Relaxed structures: Ru4Ge3Si

Biaxial strain was applied to Ru4Ge3Si in the (0001) plane. Positive strain is tensile. Indices refer to the conventional cell of the ordered crystal (R3). On the cubic axes of the simpler crystal in which Si and Ge aren't told apart, (0001) is of the type {111}. The atoms and the rest of the lattice relaxed, so that the only stress is the imposed one.

Ru4Ge3Si (R3), -0.5% biaxial strain in the (0001) plane, relaxed in PBE (VASP):
{"group": "R3", "cell": {"a": 6.864, "c": 8.355}, "sites": [["Ge", "9b", 0.1072, 0.7168, 0.3041], ["Ru", "3a", 0, 0, 0.3753], ["Ru", "9b", 0.0073, 0.2521, 0.8758], ["Si", "3a", 0, 0, 0.085]]}

Ru4Ge3Si (R3), -1% biaxial strain in the (0001) plane, relaxed in PBE (VASP):
{"group": "R3", "cell": {"a": 6.83, "c": 8.381}, "sites": [["Ge", "9b", 0.0495, 0.7738, 0.3623], ["Ru", "3a", 0, 0, 0.6244], ["Ru", "9b", 0.0889, 0.4138, 0.7913], ["Si", "3a", 0, 0, 0.9147]]}

Ru4Ge3Si (R3), -1.5% biaxial strain in the (0001) plane, relaxed in PBE (VASP):
{"group": "R3", "cell": {"a": 6.795, "c": 8.408}, "sites": [["Ge", "9b", 0.049, 0.7738, 0.3621], ["Ru", "3a", 0, 0, 0.6241], ["Ru", "9b", 0.0892, 0.413, 0.7918], ["Si", "3a", 0, 0, 0.9143]]}

Ru4Ge3Si (R3), -1.5% biaxial strain in the (0001) plane, other dimensions held, relaxed in PBE (VASP):
{"group": "R3", "cell": {"a": 6.795, "c": 8.33}, "sites": [["Ge", "9b", 0.0488, 0.7734, 0.3626], ["Ru", "3a", 0, 0, 0.6229], ["Ru", "9b", 0.0897, 0.4127, 0.7918], ["Si", "3a", 0, 0, 0.914]]}
